Tetragonal Na2AgInP2 from first principles

The starting structure is that of NaZnAs (P4/nmm), with As replaced by P and Zn replaced by equal parts of Ag and In in one ordered arrangement.

Method
We optimised the atoms and lattice with plane-wave PBE in VASP, keeping the symmetry. For comparison we relaxed it with the machine-learned potential PET-OMAD-S and MS2 (GPAW).

Computing times, on virtual CPUs of a shared server
Method | k-points | One run
PBE (VASP) | 6×6×3 | not given
MS2 (GPAW) | 6×6×3 | 92 s on 2 CPUs
PET-OMAD-S | n/a | under 1 s on 1 CPU
One run is the wall time to compute the 6-atom cell from scratch, at fixed geometry with those k-points, plus any analysis of its bands, orbitals and charges, which differs between methods.

The formation energy's elemental references include orthorhombic P.

Structure
The crystal is tetragonal (P-4m2). Its primitive cell in JSON:
{"lattice_angstrom": [[4.2727, 0.0, 0.0], [0.0, 4.2727, 0.0], [0.0, 0.0, 7.174]], "species": ["Na", "Na", "P", "P", "Ag", "In"], "fractional": [[0.0, 0.5, 0.642], [0.5, 0.0, 0.358], [0.5, 0.0, 0.7683], [0.0, 0.5, 0.2317], [0.0, 0.0, 0.0], [0.5, 0.5, 0.0]]}

Properties
Method | Formation energy (eV/atom) | Volume per atom (Å³) | Bulk modulus (GPa) | Highest TO phonon at Γ (cm⁻¹)
PBE | −0.250 | 21.83 | 42 | 270
PET-OMAD-S | −0.248 | 21.02 | 43 | 284
MS2 | −0.269 | 20.95 | n/a | n/a

It has no band gap in PBE.

Stability
At 0 K, PBE finds no imaginary vibration at the zone centre.